Relaxed structures: YbCo2

In YbCo2, one Co atom in 16 was replaced by Al, Mn or Ni. All runs used one cell of 24 atoms, in which the atoms and the lattice relaxed.

YbCo2 (Fd-3m), spin-polarized, relaxed in PBEsol:
{"group": "Fd-3m", "origin": 2, "cell": {"a": 7.005}, "sites": [["Co", "16d", 0, 0, 0.5], ["Yb", "8a", 0.125, 0.125, 0.125]]}

Al substituting for Co in YbCo2 (Fd-3m), 1 in 16, spin-polarized, relaxed in PBEsol:
{"group": "R-3m", "cell": {"a": 9.953, "c": 12.152}, "sites": [["Al", "3b", 0, 0, 0.5], ["Co", "9d", 0, 0.5, 0.5], ["Co", "18f", 0, 0.2507, 0], ["Co", "18h", 0.0842, 0.1683, 0.6684], ["Yb", "6c", 0, 0, 0.123], ["Yb", "18h", 0.0055, 0.5028, 0.8753]]}

Mn substituting for Co in YbCo2 (Fd-3m), 1 in 16, spin-polarized, relaxed in PBEsol:
{"group": "R-3m", "cell": {"a": 9.93, "c": 12.162}, "sites": [["Co", "9d", 0, 0.5, 0.5], ["Co", "18f", 0, 0.25, 0], ["Co", "18h", 0.0835, 0.1671, 0.668], ["Mn", "3b", 0, 0, 0.5], ["Yb", "6c", 0, 0, 0.1238], ["Yb", "18h", 0.0024, 0.5012, 0.8751]]}

Ni substituting for Co in YbCo2 (Fd-3m), 1 in 16, spin-polarized, relaxed in PBEsol:
{"group": "R-3m", "cell": {"a": 9.868, "c": 12.226}, "sites": [["Co", "9d", 0, 0.5, 0.5], ["Co", "18f", 0, 0.2503, 0], ["Co", "18h", 0.0828, 0.1656, 0.6685], ["Ni", "3b", 0, 0, 0.5], ["Yb", "6c", 0, 0, 0.1243], ["Yb", "18h", 0.0012, 0.5006, 0.1248]]}
